Relaxed structures: SrPdFeAs2

In SrPdFeAs2, every As atom was replaced by P, Sb or Bi. Each began in the structure of SrPdFeAs2, and the atoms and the lattice relaxed within its symmetry.

SrPdFeP2 (F222), held on the lattice of SrPdFeAs2, spin-polarized, relaxed in PBEsol (GPAW):
{"group": "F222", "cell": {"a": 5.86, "b": 5.866, "c": 11.185}, "sites": [["Fe", "4c", 0.25, 0.25, 0.25], ["P", "8g", 0, 0, 0.3529], ["Pd", "4d", 0.25, 0.25, 0.75], ["Sr", "4a", 0, 0, 0]]}
